Ta2NbWRu4 (Fmm2)

The starting structure is that of TaRu (P4/mmm), with 1/4 of the Ta replaced by W and 1/4 of the Ta replaced by Nb in one ordered arrangement.

Method
PBEsol: plane-wave DFT (VASP), gave the structure
SevenNet-0: machine-learned potential, relaxed for itself

Computing times, on virtual CPUs of a shared server
Method | k-points | One run
PBEsol (VASP) | 9×9×9 | not given
r2SCAN (Quantum ESPRESSO) | 9×9×9 | 15 min on 16 CPUs
SevenNet-0 | n/a | under 1 s on 1 CPU
One run is the wall time to compute the 8-atom cell from scratch, at fixed geometry with those k-points, plus any analysis of its bands, orbitals and charges, which differs between methods.

A machine-learned potential finds that this structure, once disturbed, distorts and gains at least 42 meV per atom. The density of states is a broadened average over interpolated bands, and can be 20% or more from the value at the Fermi level itself.

Structure
The crystal is orthorhombic (Fmm2). Its primitive cell in POSCAR format:
Ta2NbWRu4
1.0
0 3.4876 5.8827
2.9777 0 5.8827
2.9777 3.4876 0
Nb Ru Ta W
1 4 2 1
Direct
0.8787 0.8787 0.1213
0.501 0.501 0.999
0.001 0.001 0.499
0.7488 0.7488 0.7512
0.2488 0.2488 0.2512
0.3717 0.3717 0.6283
0.6252 0.6252 0.3748
0.1247 0.1247 0.8753

Properties
Property | Method and value
Formation energy (eV/atom) | PBEsol gives −0.125, SevenNet-0 gives −0.216
Volume per atom (Å³) | PBEsol gives 15.27, SevenNet-0 gives 15.96
Density of states at E_F (states/eV per atom) | PBEsol gives 1.13

It has no band gap in PBEsol.

Stability
At 0 K, SevenNet-0 finds it unstable, with imaginary vibration at the zone centre (down to 62i cm⁻¹).